EuRu2C2 (Fddd)

The starting structure is that of CaRh2B2 (Fddd), with Ca replaced by Eu, B replaced by C, and Rh replaced by Ru.

VASP relaxed the atoms and the lattice in PBE+U, with PBE PAW potentials (C, Ru_pv, Eu), a 520 eV cutoff, Gaussian smearing of 0.1 eV, U = 6 eV on Eu f and 6×6×6 k-points along the computed cell's own vectors. The spins are collinear and spin–orbit coupling is left out, so no moment has an orbital part. An atom's moment is the part within a sphere round it, so the atoms' moments needn't add up to the cell's. In a test, a search of spin orders like the one below ended with antiparallel spins for three in four known antiferromagnets, and with parallel ones for seven in eight ferromagnets.

Computing times, on virtual CPUs of a shared Intel Xeon server
Method | k-points | Work | Runs | Total CPU time
PBE+U (VASP) | 6×6×6 | 1 cell of 10 atoms, relaxed | 6 | 23 h
A total includes any relaxation, mostly from another method's geometry, and further runs for band edges, spin states, other properties or references, whose cells and meshes can differ.

The PBE+U formation energy is against the pure elements, each relaxed by the same method, and has no fitted corrections. In a test on known compounds, such values lay typically 0.05 eV per atom from measured enthalpies, and over 0.18 in one case of ten. It doesn't show whether the crystal is stable against other compounds.

The crystal is orthorhombic (Fddd). Its 10-atom cell in POSCAR format:
EuRu2C2
1.0
0 4.5693 4.9889
3.0954 0 4.9889
3.0954 4.5693 0
C Ru Eu
4 4 2
Direct
0.3227 0.6773 0.3227
0.5727 0.9273 0.5727
0.6773 0.3227 0.6773
0.9273 0.5727 0.9273
0.6343 0.6343 0.3657
0.8843 0.8843 0.6157
0.6157 0.6157 0.8843
0.3657 0.3657 0.6343
0 0 0
0.25 0.25 0.25

Spin moments in μB, in the same order of atoms:
PBE+U: −0.01 −0.01 −0.01 −0.01 −0.02 −0.02 −0.02 −0.02 6.71 6.71

Property | Method and value
Net spin moment of the 10-atom cell | PBE+U gives 13.99 μB
Formation energy | PBE+U gives −0.015 eV/atom
Volume | PBE+U gives 14.11 Å³ per atom

In PBE+U the state given has parallel spins, and no gap or one of under 0.1 eV. Its spins started with sizes of 7 μB on Eu. The crystal was first relaxed from a start with parallel spins, and two other patterns of signs were then tried at that geometry. The first state is the one given. The nearest other had antiparallel spins that cancel, and lay 3 meV per atom of Eu above it. So small a difference leaves the true order open. The relaxation kept the symmetry of the atoms and their starting spins. Any distortions of under 0.02 Å were then averaged out.